Relaxed structures: CuSn2Sb3

Biaxial strain was applied to CuSn2Sb3 in the (001) plane. Positive strain is tensile. Indices refer to the conventional cell of the ordered crystal (Cm). The atoms and the rest of the lattice relaxed, so that the only stress is the imposed one.

CuSn2Sb3 (Cm), relaxed in r2SCAN (VASP):
{"group": "Cm", "cell": {"a": 7.736, "b": 13.421, "c": 7.746, "beta": 109.47}, "sites": [["Cu", "4b", 0.2371, 0.3332, 0.4692], ["Sb", "2a", 0.3459, 0.5, 0.3922], ["Sb", "2a", 0.3633, 0, 0.8543], ["Sb", "4b", 0.3514, 0.333, 0.8209], ["Sb", "4b", 0.3933, 0.1817, 0.3936], ["Sn", "2a", 0.2315, 0, 0.4566], ["Sn", "2a", 0.2582, 0.5, 0.0065], ["Sn", "4b", 0.2416, 0.1722, 0.0068]]}

CuSn2Sb3 (Cm), -1% biaxial strain in the (001) plane, relaxed in r2SCAN (VASP):
{"group": "Cm", "cell": {"a": 7.659, "b": 13.285, "c": 7.781, "beta": 109.18}, "sites": [["Cu", "4b", 0.2383, 0.3332, 0.4717], ["Sb", "2a", 0.3447, 0.5, 0.3901], ["Sb", "2a", 0.3625, 0, 0.8527], ["Sb", "4b", 0.3509, 0.3329, 0.8202], ["Sb", "4b", 0.3934, 0.182, 0.3921], ["Sn", "2a", 0.2317, 0, 0.4573], ["Sn", "2a", 0.2585, 0.5, 0.0069], ["Sn", "4b", 0.2415, 0.1722, 0.0078]]}

CuSn2Sb3 (Cm), -1% biaxial strain in the (001) plane, relaxed in PBEsol (VASP):
{"group": "Cm", "cell": {"a": 7.621, "b": 13.213, "c": 7.734, "beta": 109.22}, "sites": [["Cu", "4b", 0.2379, 0.3332, 0.4705], ["Sb", "2a", 0.3443, 0.5, 0.3922], ["Sb", "2a", 0.3628, 0, 0.8525], ["Sb", "4b", 0.35, 0.3327, 0.8181], ["Sb", "4b", 0.3949, 0.1825, 0.3945], ["Sn", "2a", 0.2314, 0, 0.4569], ["Sn", "2a", 0.2595, 0.5, 0.0072], ["Sn", "4b", 0.2411, 0.1721, 0.008]]}

CuSn2Sb3 (Cm), -0.5% biaxial strain in the (001) plane, relaxed in r2SCAN (VASP):
{"group": "Cm", "cell": {"a": 7.697, "b": 13.352, "c": 7.763, "beta": 109.34}, "sites": [["Cu", "4b", 0.2377, 0.3332, 0.4702], ["Sb", "2a", 0.3454, 0.5, 0.3911], ["Sb", "2a", 0.3629, 0, 0.8537], ["Sb", "4b", 0.3511, 0.3329, 0.8205], ["Sb", "4b", 0.3934, 0.1818, 0.3929], ["Sn", "2a", 0.2318, 0, 0.4572], ["Sn", "2a", 0.2584, 0.5, 0.0067], ["Sn", "4b", 0.2415, 0.1722, 0.0074]]}

CuSn2Sb3 (Cm), -0.5% biaxial strain in the (001) plane, relaxed in PBEsol (VASP):
{"group": "Cm", "cell": {"a": 7.66, "b": 13.279, "c": 7.712, "beta": 109.4}, "sites": [["Cu", "4b", 0.2374, 0.3332, 0.469], ["Sb", "2a", 0.3451, 0.5, 0.3933], ["Sb", "2a", 0.3629, 0, 0.8534], ["Sb", "4b", 0.3501, 0.3328, 0.8184], ["Sb", "4b", 0.3951, 0.1824, 0.3955], ["Sn", "2a", 0.2313, 0, 0.4562], ["Sn", "2a", 0.2591, 0.5, 0.0068], ["Sn", "4b", 0.241, 0.1722, 0.0075]]}

CuSn2Sb3 (Cm), +0.5% biaxial strain in the (001) plane, relaxed in r2SCAN (VASP):
{"group": "Cm", "cell": {"a": 7.775, "b": 13.486, "c": 7.729, "beta": 109.62}, "sites": [["Cu", "4b", 0.2366, 0.3332, 0.468], ["Sb", "2a", 0.3466, 0.5, 0.3929], ["Sb", "2a", 0.3637, 0, 0.8554], ["Sb", "4b", 0.3516, 0.3331, 0.8211], ["Sb", "4b", 0.3933, 0.1815, 0.3944], ["Sn", "2a", 0.2315, 0, 0.4566], ["Sn", "2a", 0.258, 0.5, 0.0061], ["Sn", "4b", 0.2415, 0.1723, 0.0063]]}

CuSn2Sb3 (Cm), +0.5% biaxial strain in the (001) plane, relaxed in PBEsol (VASP):
{"group": "Cm", "cell": {"a": 7.737, "b": 13.413, "c": 7.67, "beta": 109.76}, "sites": [["Cu", "4b", 0.2365, 0.3332, 0.4663], ["Sb", "2a", 0.3464, 0.5, 0.3955], ["Sb", "2a", 0.3633, 0, 0.8551], ["Sb", "4b", 0.3504, 0.333, 0.8192], ["Sb", "4b", 0.3954, 0.1821, 0.3976], ["Sn", "2a", 0.2311, 0, 0.455], ["Sn", "2a", 0.2581, 0.5, 0.0059], ["Sn", "4b", 0.2411, 0.1723, 0.0065]]}

CuSn2Sb3 (Cm), +1% biaxial strain in the (001) plane, relaxed in r2SCAN (VASP):
{"group": "Cm", "cell": {"a": 7.813, "b": 13.554, "c": 7.713, "beta": 109.78}, "sites": [["Cu", "4b", 0.2364, 0.3332, 0.4669], ["Sb", "2a", 0.3471, 0.5, 0.3935], ["Sb", "2a", 0.3637, 0, 0.8562], ["Sb", "4b", 0.3517, 0.3331, 0.8215], ["Sb", "4b", 0.3936, 0.1814, 0.3952], ["Sn", "2a", 0.2314, 0, 0.4562], ["Sn", "2a", 0.2574, 0.5, 0.0054], ["Sn", "4b", 0.2414, 0.1723, 0.0059]]}

CuSn2Sb3 (Cm), +1% biaxial strain in the (001) plane, relaxed in PBEsol (VASP):
{"group": "Cm", "cell": {"a": 7.775, "b": 13.48, "c": 7.65, "beta": 109.93}, "sites": [["Cu", "4b", 0.2359, 0.3332, 0.4648], ["Sb", "2a", 0.3471, 0.5, 0.3966], ["Sb", "2a", 0.3637, 0, 0.8562], ["Sb", "4b", 0.3505, 0.333, 0.8195], ["Sb", "4b", 0.3955, 0.182, 0.3984], ["Sn", "2a", 0.231, 0, 0.4549], ["Sn", "2a", 0.2579, 0.5, 0.0056], ["Sn", "4b", 0.2411, 0.1724, 0.0059]]}

CuSn2Sb3 (Cm), +1% biaxial strain in the (001) plane, other dimensions held, relaxed in r2SCAN (VASP):
{"group": "Cm", "cell": {"a": 7.813, "b": 13.554, "c": 7.756, "beta": 109.67}, "sites": [["Cu", "4b", 0.2367, 0.3332, 0.4679], ["Sb", "2a", 0.3469, 0.5, 0.3927], ["Sb", "2a", 0.3637, 0, 0.856], ["Sb", "4b", 0.3515, 0.3331, 0.8214], ["Sb", "4b", 0.3932, 0.1814, 0.3941], ["Sn", "2a", 0.2318, 0, 0.4572], ["Sn", "2a", 0.2576, 0.5, 0.0058], ["Sn", "4b", 0.2414, 0.1724, 0.006]]}

CuSn2Sb3 (Cm), +1% biaxial strain in the (001) plane, other dimensions held, relaxed in PBEsol (VASP):
{"group": "Cm", "cell": {"a": 7.775, "b": 13.48, "c": 7.699, "beta": 109.75}, "sites": [["Cu", "4b", 0.2363, 0.3332, 0.4663], ["Sb", "2a", 0.3466, 0.5, 0.3953], ["Sb", "2a", 0.3637, 0, 0.8558], ["Sb", "4b", 0.3506, 0.333, 0.8193], ["Sb", "4b", 0.3951, 0.1821, 0.3971], ["Sn", "2a", 0.2314, 0, 0.4561], ["Sn", "2a", 0.258, 0.5, 0.0057], ["Sn", "4b", 0.2411, 0.1724, 0.006]]}
